Computed properties of BaAgAuTe2 (Cmme)

BaAgAuTe2 was derived from BaAgAuS2 (Cmme) by replacing S by Te.

Our DFT code relaxed the cell in HSE06, with our DFT code's soft PAW datasets, plane waves to 420 eV, Gaussian smearing of 0.02 eV. A copy was also relaxed with r2SCAN (our DFT code) and r2SCAN+SOC (our DFT code).

Computing times, on virtual CPUs of a shared Intel Xeon server
Method | k-points | One run
HSE06 (our DFT code) | 5×5×5 | 66 s on 8 CPUs
HSE06 (VASP) | 3×3×3 | not given
r2SCAN (our DFT code) | 5×5×5 | 2.8 min on 1 CPU
r2SCAN+SOC (our DFT code) | 5×5×5 | 95 s on 4 CPUs
B1WC (VASP) | 3×3×3 | not given
One run is the wall time to compute the 10-atom cell from scratch, at fixed geometry with those k-points, plus any analysis of its bands, orbitals and charges, which differs between methods. Semilocal runs correct the energies, forces and stresses of HSE06 (VASP) for a coarse k-mesh, and a single run's time leaves them out.

A machine-learned potential finds that this structure, once disturbed, distorts and gains at least 9 meV per atom.

data_BaAgAuTe2
_symmetry_space_group_name_H-M 'Cmme'
_symmetry_Int_Tables_number 67
_cell_length_a 6.345
_cell_length_b 15.33
_cell_length_c 6.292
_cell_angle_alpha 90
_cell_angle_beta 90
_cell_angle_gamma 90
loop_
_atom_site_label
_atom_site_fract_x
_atom_site_fract_y
_atom_site_fract_z
Te1 0 0.131 0.2386
Ag1 0.25 0 0
Ba1 0 0.25 0.7406
Au1 0 0 0.5

Property | Method and value
Band gap (eV) | HSE06 gives 1.22, r2SCAN gives 0.88, r2SCAN+SOC gives 0.83
Formation energy (eV/atom) | HSE06 gives −0.851, r2SCAN gives −0.836, r2SCAN+SOC gives −0.819
Volume per atom (Å³) | HSE06 gives 30.60, r2SCAN gives 30.55, r2SCAN+SOC gives 30.47
Harmonic-mean electron mass (m_e) | r2SCAN gives 0.271, r2SCAN+SOC gives 0.270
Harmonic-mean hole mass (m_e) | r2SCAN gives 0.32, r2SCAN+SOC gives 0.33

In HSE06 the gap is indirect. PBEsol in our DFT code disagrees on the band gap, giving 0.25 eV. LDA in the program GPAW disagrees on the band gap, giving 0.48 eV.

At 0 K, PBEsol in our DFT code finds it unstable against strain.